Crystal record: Mg4Zn3In (P4/mmm)

This crystal was built from Mg4Ag3In (P4/mmm) by replacing Ag by Zn.

Method
We optimised the atoms and lattice with plane-wave r2SCAN in our DFT code, keeping the symmetry. For comparison we relaxed it with the hybrid HSE06 (our DFT code), PBEsol (our DFT code) and r2SCAN+D3(BJ) (our DFT code).

Computing times, on virtual CPUs of a shared AMD EPYC server
Method | k-points | One run
r2SCAN (our DFT code) | 8×8×5 | 44 s on 1 CPU
r2SCAN (VASP) | 8×8×5 | not given
PBEsol (our DFT code) | 8×8×5 | 34 s on 1 CPU
r2SCAN+D3(BJ) (our DFT code) | 8×8×5 | 35 s on 1 CPU
HSE06 (our DFT code) | 7×7×4 | 41 s on 4 CPUs
One run is the wall time to compute the 8-atom cell from scratch, at fixed geometry with those k-points, plus any analysis of its bands, orbitals and charges, which differs between methods.

A machine-learned potential finds that this structure, once disturbed, distorts and gains at least 7 meV per atom. HSE06 tends to make a metal's bands too wide and its moments too large, so a GGA is often nearer to measurement. The density of states is a broadened average over interpolated bands, and can be 20% or more from the value at the Fermi level itself.

Structure
data_Mg4Zn3In
_symmetry_space_group_name_H-M 'P4/mmm'
_symmetry_Int_Tables_number 123
_cell_length_a 4.33
_cell_length_b 4.33
_cell_length_c 8.009
_cell_angle_alpha 90
_cell_angle_beta 90
_cell_angle_gamma 90
loop_
_atom_site_label
_atom_site_fract_x
_atom_site_fract_y
_atom_site_fract_z
Mg1 0 0.5 0.2322
Zn1 0 0 0
Zn2 0 0 0.5
Zn3 0.5 0.5 0
In1 0.5 0.5 0.5

Properties
Property | r2SCAN | HSE06 | PBEsol | r2SCAN+D3(BJ)
Formation energy (eV/atom) | −0.062 | −0.055 | −0.057 | −0.067
Volume per atom (Å³) | 18.77 | 19.44 | 18.62 | 18.26
Bulk modulus (GPa) | n/a | 47 | n/a | n/a
Density of states at E_F (states/eV per atom) | 0.31 | 0.33 | 0.33 | 0.30
Highest phonon at Γ (cm⁻¹) | n/a | 267 | 270 | n/a

It has no band gap in r2SCAN. It has none in HSE06 either. SCAN+rVV10 in the program VASP has no result, as it relaxes the crystal to another structure. The machine-learned potential PET-OMAD-S has no result, as it relaxes the crystal to another structure.

Stability
At 0 K, HSE06 finds no imaginary vibration at the zone centre.